Relaxed structures: Rb2VMnF6

In Rb2VMnF6, every V atom was replaced by Nb or Ta. Each began in the structure of Rb2VMnF6, and the atoms and the lattice relaxed within its symmetry.

Rb2VMnF6 (Fm-3m), spin-polarized, relaxed in PBEsol+U (VASP):
{"group": "Fm-3m", "cell": {"a": 8.415}, "sites": [["F", "24e", 0, 0, 0.2512], ["Mn", "4a", 0, 0, 0], ["Rb", "8c", 0.25, 0.25, 0.25], ["V", "4b", 0, 0, 0.5]]}

Rb2VMnF6 (Fm-3m), spin-polarized, relaxed in SCAN+rVV10 (VASP):
{"group": "Fm-3m", "cell": {"a": 8.345}, "sites": [["F", "24e", 0, 0, 0.2518], ["Mn", "4a", 0, 0, 0], ["Rb", "8c", 0.25, 0.25, 0.25], ["V", "4b", 0, 0, 0.5]]}

Rb2VMnF6 (Fm-3m), spin-polarized, relaxed in SCAN (VASP):
{"group": "Fm-3m", "cell": {"a": 8.378}, "sites": [["F", "24e", 0, 0, 0.2514], ["Mn", "4a", 0, 0, 0], ["Rb", "8c", 0.25, 0.25, 0.25], ["V", "4b", 0, 0, 0.5]]}

Rb2VMnF6 (Fm-3m), spin-polarized, relaxed in TPSSh (VASP):
{"group": "Fm-3m", "cell": {"a": 8.444}, "sites": [["F", "24e", 0, 0, 0.2519], ["Mn", "4a", 0, 0, 0], ["Rb", "8c", 0.25, 0.25, 0.25], ["V", "4b", 0, 0, 0.5]]}

Rb2NbMnF6 (Fm-3m), spin-polarized, relaxed in PBEsol (our DFT code):
{"group": "Fm-3m", "cell": {"a": 8.552}, "sites": [["F", "24e", 0, 0, 0.2463], ["Mn", "4a", 0, 0, 0], ["Nb", "4b", 0, 0, 0.5], ["Rb", "8c", 0.25, 0.25, 0.25]]}

Rb2NbMnF6 (Fm-3m), spin-polarized, relaxed in r2SCAN (our DFT code):
{"group": "Fm-3m", "cell": {"a": 8.614}, "sites": [["F", "24e", 0, 0, 0.244], ["Mn", "4a", 0, 0, 0], ["Nb", "4b", 0, 0, 0.5], ["Rb", "8c", 0.25, 0.25, 0.25]]}

Rb2NbMnF6 (Fm-3m), spin-polarized, relaxed in SCAN+rVV10 (VASP):
{"group": "Fm-3m", "cell": {"a": 8.562}, "sites": [["F", "24e", 0, 0, 0.2439], ["Mn", "4a", 0, 0, 0], ["Nb", "4b", 0, 0, 0.5], ["Rb", "8c", 0.25, 0.25, 0.25]]}

Rb2NbMnF6 (Fm-3m), spin-polarized, relaxed in TPSSh (VASP):
{"group": "Fm-3m", "cell": {"a": 8.655}, "sites": [["F", "24e", 0, 0, 0.2446], ["Mn", "4a", 0, 0, 0], ["Nb", "4b", 0, 0, 0.5], ["Rb", "8c", 0.25, 0.25, 0.25]]}

Rb2TaMnF6 (Fm-3m), spin-polarized, unstable to distortion according to a learned potential, relaxed in PBEsol (our DFT code):
{"group": "Fm-3m", "cell": {"a": 8.548}, "sites": [["F", "24e", 0, 0, 0.2492], ["Mn", "4a", 0, 0, 0], ["Rb", "8c", 0.25, 0.25, 0.25], ["Ta", "4b", 0, 0, 0.5]]}

Rb2TaMnF6 (Fm-3m), spin-polarized, unstable to distortion according to a learned potential, relaxed in r2SCAN (our DFT code):
{"group": "Fm-3m", "cell": {"a": 8.589}, "sites": [["F", "24e", 0, 0, 0.2453], ["Mn", "4a", 0, 0, 0], ["Rb", "8c", 0.25, 0.25, 0.25], ["Ta", "4b", 0, 0, 0.5]]}

Rb2TaMnF6 (Fm-3m), spin-polarized, unstable to distortion according to a learned potential, relaxed in PBEsol+U (VASP):
{"group": "Fm-3m", "cell": {"a": 8.571}, "sites": [["F", "24e", 0, 0, 0.2468], ["Mn", "4a", 0, 0, 0], ["Rb", "8c", 0.25, 0.25, 0.25], ["Ta", "4b", 0, 0, 0.5]]}

Rb2TaMnF6 (Fm-3m), spin-polarized, unstable to distortion according to a learned potential, relaxed in SCAN+rVV10 (VASP):
{"group": "Fm-3m", "cell": {"a": 8.529}, "sites": [["F", "24e", 0, 0, 0.2455], ["Mn", "4a", 0, 0, 0], ["Rb", "8c", 0.25, 0.25, 0.25], ["Ta", "4b", 0, 0, 0.5]]}

Rb2TaMnF6 (Fm-3m), spin-polarized, unstable to distortion according to a learned potential, relaxed in SCAN (VASP):
{"group": "Fm-3m", "cell": {"a": 8.551}, "sites": [["F", "24e", 0, 0, 0.2456], ["Mn", "4a", 0, 0, 0], ["Rb", "8c", 0.25, 0.25, 0.25], ["Ta", "4b", 0, 0, 0.5]]}
